Relaxed structures: Mg2Mo3O8

In Mg2Mo3O8, one O atom in 16 (next to 1 Mg and 3 Mo) was replaced by N, F or P. All runs used one cell of 26 atoms, in which the atoms and the lattice relaxed.

N substituting for O (next to 1 Mg and 3 Mo) in Mg2Mo3O8 (P63mc), 1 in 16, relaxed in PBEsol (VASP) (doubtful: the cell's symmetry or starting geometry may have kept it from a lower structure):
{"group": "P3m1", "cell": {"a": 5.779, "c": 10.295}, "sites": [["Mg", "1b", "1/3", "2/3", 0.077], ["Mg", "1b", "1/3", "2/3", 0.4717], ["Mg", "1c", "2/3", "1/3", 0.5794], ["Mg", "1c", "2/3", "1/3", 0.9715], ["Mo", "3d", 0.1816, 0.3633, 0.7565], ["Mo", "3d", 0.3649, 0.1824, 0.2584], ["N", "1b", "1/3", "2/3", 0.8875], ["O", "1a", 0, 0, 0.1631], ["O", "1a", 0, 0, 0.6633], ["O", "1c", "2/3", "1/3", 0.3947], ["O", "3d", 0.0332, 0.5166, 0.6263], ["O", "3d", 0.1685, 0.337, 0.3506], ["O", "3d", 0.3403, 0.1701, 0.8467], ["O", "3d", 0.5172, 0.0343, 0.1281]]}

F substituting for O (next to 1 Mg and 3 Mo) in Mg2Mo3O8 (P63mc), 1 in 16, relaxed in PBEsol (VASP) (doubtful: the cells may differ in a second way, such as a distortion that only some of them made, so their differences needn't come from the stated change):
{"group": "P3m1", "cell": {"a": 5.776, "c": 10.118}, "sites": [["F", "1b", "1/3", "2/3", 0.8685], ["Mg", "1b", "1/3", "2/3", 0.0693], ["Mg", "1b", "1/3", "2/3", 0.4756], ["Mg", "1c", "2/3", "1/3", 0.5828], ["Mg", "1c", "2/3", "1/3", 0.9817], ["Mo", "3d", 0.1431, 0.2862, 0.7467], ["Mo", "3d", 0.3643, 0.1822, 0.2585], ["O", "1a", 0, 0, 0.1615], ["O", "1a", 0, 0, 0.607], ["O", "1c", "2/3", "1/3", 0.3968], ["O", "3d", 0.0336, 0.5168, 0.639], ["O", "3d", 0.1681, 0.3362, 0.3537], ["O", "3d", 0.3292, 0.1646, 0.8664], ["O", "3d", 0.5149, 0.0299, 0.1238]]}

P substituting for O (next to 1 Mg and 3 Mo) in Mg2Mo3O8 (P63mc), 1 in 16, relaxed in PBEsol (VASP) (doubtful: the cell's symmetry or starting geometry may have kept it from a lower structure):
{"group": "P3m1", "cell": {"a": 5.884, "c": 10.157}, "sites": [["Mg", "1b", "1/3", "2/3", 0.1795], ["Mg", "1b", "1/3", "2/3", 0.4755], ["Mg", "1c", "2/3", "1/3", 0.5873], ["Mg", "1c", "2/3", "1/3", 0.9603], ["Mo", "3d", 0.1788, 0.3577, 0.7505], ["Mo", "3d", 0.3686, 0.1843, 0.2557], ["O", "1a", 0, 0, 0.1654], ["O", "1a", 0, 0, 0.6525], ["O", "1c", "2/3", "1/3", 0.3948], ["O", "3d", 0.0379, 0.5189, 0.6196], ["O", "3d", 0.1792, 0.3584, 0.3378], ["O", "3d", 0.3458, 0.1729, 0.8347], ["O", "3d", 0.5212, 0.0424, 0.125], ["P", "1b", "1/3", "2/3", 0.9226]]}
